Relaxed structures: Ru4Rh3

One point defect at a time was put into Ru4Rh3: Ru vacancy (next to 5 Rh and 7 Ru); Rh-on-Ru antisite (next to 5 Rh and 7 Ru); Rh vacancy. The perfect cell has 28 atoms. Its lattice was held, and the atoms relaxed.

Ru4Rh3 (P63/m), relaxed in PBEsol:
{"group": "P6_3/m", "cell": {"a": 7.129, "c": 4.261}, "sites": [["Rh", "6h", 0.045, 0.8052, 0.25], ["Ru", "2c", "1/3", "2/3", 0.25], ["Ru", "6h", 0.0952, 0.616, 0.75]]}

A neutral Ru vacancy (next to 5 Rh and 7 Ru) in Ru4Rh3 (P63/m), 28-atom cell, relaxed in r2SCAN:
27
Lattice="7.1648 0 0 -3.5824 6.2049 0 0 0 8.555" pbc="T T T"
Rh 5.605 0.291 1.075
Rh 1.02 1.199 1.075
Ru 3.605 2.086 1.058
Ru -1.059 3.001 1.072
Ru 1.539 3.804 1.083
Rh 4.12 4.688 1.098
Ru -0.498 5.605 1.074
Ru 4.098 0.609 3.208
Rh -0.545 1.532 3.208
Ru 2.084 2.35 3.208
Ru -0.009 4.175 3.208
Rh 2.562 4.973 3.208
Rh -2.05 5.895 3.208
Rh 5.605 0.291 5.341
Rh 1.02 1.199 5.341
Ru -1.059 3.001 5.344
Ru 1.539 3.804 5.333
Rh 4.12 4.688 5.319
Ru -0.498 5.605 5.342
Ru 3.605 2.086 5.358
Ru 4.069 0.591 7.486
Rh -0.545 1.503 7.486
Ru 2.066 2.384 7.486
Ru 4.613 3.245 7.486
Ru 0.001 4.136 7.486
Rh 2.568 4.994 7.486
Rh -2.035 5.905 7.486

A neutral Ru vacancy (next to 5 Rh and 7 Ru) in Ru4Rh3 (P63/m), 28-atom cell, relaxed in PBEsol:
27
Lattice="7.129 0 0 -3.5645 6.1739 0 0 0 8.5225" pbc="T T T"
Rh 5.579 0.291 1.071
Rh 1.015 1.192 1.071
Ru 3.586 2.075 1.057
Ru -1.052 2.981 1.069
Ru 1.53 3.79 1.078
Rh 4.097 4.665 1.092
Ru -0.498 5.579 1.069
Ru 4.079 0.604 3.196
Rh -0.538 1.519 3.196
Ru 2.069 2.34 3.196
Ru -0.009 4.151 3.196
Rh 2.547 4.952 3.196
Rh -2.038 5.868 3.196
Rh 5.579 0.291 5.321
Rh 1.015 1.192 5.321
Ru 3.586 2.075 5.335
Ru -1.052 2.981 5.323
Ru 1.53 3.79 5.314
Rh 4.097 4.665 5.3
Ru -0.498 5.579 5.322
Ru 4.052 0.589 7.457
Rh -0.538 1.495 7.457
Ru 2.055 2.369 7.457
Ru 4.589 3.229 7.457
Ru 0 4.115 7.457
Rh 2.554 4.972 7.457
Rh -2.026 5.875 7.457

A neutral Rh-on-Ru antisite (next to 5 Rh and 7 Ru) in Ru4Rh3 (P63/m), 28-atom cell, relaxed in r2SCAN:
28
Lattice="7.1648 0 0 -3.5824 6.2049 0 0 0 8.555" pbc="T T T"
Rh 5.606 0.28 1.07
Rh 1.019 1.211 1.065
Ru 3.583 2.065 1.055
Ru -1.031 2.978 1.051
Ru 1.527 3.819 1.07
Rh 4.119 4.72 1.059
Ru -0.49 5.612 1.067
Ru 4.072 0.574 3.208
Rh -0.527 1.485 3.208
Ru 2.052 2.371 3.208
Rh 4.616 3.229 3.208
Ru 0.003 4.142 3.208
Rh 2.548 4.997 3.208
Rh -2.03 5.942 3.208
Rh 5.606 0.28 5.346
Ru 1.527 3.819 5.346
Ru -0.49 5.612 5.349
Rh 1.019 1.211 5.351
Ru 3.583 2.065 5.361
Ru -1.031 2.978 5.365
Rh 4.119 4.72 5.357
Ru 4.07 0.588 7.486
Rh -0.541 1.489 7.486
Ru 2.062 2.384 7.486
Ru 4.618 3.234 7.486
Ru 0.006 4.138 7.486
Rh 2.564 4.998 7.486
Rh -2.026 5.925 7.486

A neutral Rh-on-Ru antisite (next to 5 Rh and 7 Ru) in Ru4Rh3 (P63/m), 28-atom cell, relaxed in PBEsol:
28
Lattice="7.129 0 0 -3.5645 6.1739 0 0 0 8.5225" pbc="T T T"
Ru -1.025 2.961 1.049
Rh 5.58 0.28 1.066
Rh 1.015 1.202 1.061
Ru 3.565 2.055 1.053
Ru 1.519 3.802 1.066
Rh 4.096 4.697 1.056
Ru -0.49 5.584 1.063
Ru 4.054 0.574 3.196
Rh -0.522 1.477 3.196
Ru 2.041 2.359 3.196
Rh 4.592 3.215 3.196
Ru 0.003 4.121 3.196
Rh 2.536 4.975 3.196
Rh -2.021 5.909 3.196
Rh 5.58 0.28 5.326
Rh 1.015 1.202 5.331
Ru 3.565 2.055 5.339
Ru -1.025 2.961 5.342
Ru 1.519 3.802 5.326
Rh 4.096 4.697 5.336
Ru -0.49 5.584 5.329
Ru 4.052 0.586 7.457
Rh -0.535 1.481 7.457
Ru 2.051 2.37 7.457
Ru 4.593 3.219 7.457
Ru 0.005 4.118 7.457
Rh 2.55 4.976 7.457
Rh -2.017 5.894 7.457

A neutral Rh vacancy in Ru4Rh3 (P63/m), 28-atom cell, relaxed in r2SCAN:
27
Lattice="7.1648 0 0 -3.5824 6.2049 0 0 0 8.555" pbc="T T T"
Rh 5.609 0.273 1.088
Rh 1.048 1.174 1.095
Ru 3.57 2.069 1.079
Ru -1.024 2.982 1.073
Ru 1.524 3.818 1.073
Rh 4.155 4.73 1.093
Ru -0.539 5.631 1.091
Ru 4.042 0.604 3.208
Rh -0.528 1.462 3.208
Ru 2.044 2.389 3.208
Ru 4.657 3.245 3.208
Ru -0.004 4.15 3.208
Rh 2.583 4.982 3.208
Rh 5.609 0.273 5.328
Rh 1.048 1.174 5.321
Ru 3.57 2.069 5.337
Ru -1.024 2.982 5.343
Ru 1.524 3.818 5.344
Rh 4.155 4.73 5.323
Ru -0.539 5.631 5.325
Ru 4.06 0.59 7.486
Rh -0.54 1.485 7.486
Ru 2.048 2.377 7.486
Ru 4.618 3.241 7.486
Ru -0.009 4.145 7.486
Rh 2.559 4.997 7.486
Rh -2.035 5.921 7.486

A neutral Rh vacancy in Ru4Rh3 (P63/m), 28-atom cell, relaxed in PBEsol:
27
Lattice="7.129 0 0 -3.5645 6.1739 0 0 0 8.5225" pbc="T T T"
Rh 5.583 0.274 1.082
Rh 1.041 1.167 1.09
Ru 3.553 2.059 1.074
Ru -1.019 2.964 1.069
Ru 1.517 3.802 1.069
Rh 4.129 4.706 1.087
Ru -0.535 5.601 1.086
Ru 4.027 0.601 3.196
Rh -0.524 1.455 3.196
Ru 2.034 2.374 3.196
Ru 4.63 3.231 3.196
Ru -0.003 4.129 3.196
Rh 2.567 4.962 3.196
Rh 5.583 0.274 5.31
Rh 1.041 1.167 5.302
Ru 3.553 2.059 5.318
Ru -1.019 2.964 5.323
Ru 1.517 3.802 5.323
Rh 4.129 4.706 5.304
Ru -0.535 5.601 5.305
Ru 4.043 0.588 7.457
Rh -0.534 1.477 7.457
Ru 2.037 2.363 7.457
Ru 4.593 3.226 7.457
Ru -0.008 4.124 7.457
Rh 2.546 4.975 7.457
Rh -2.026 5.89 7.457
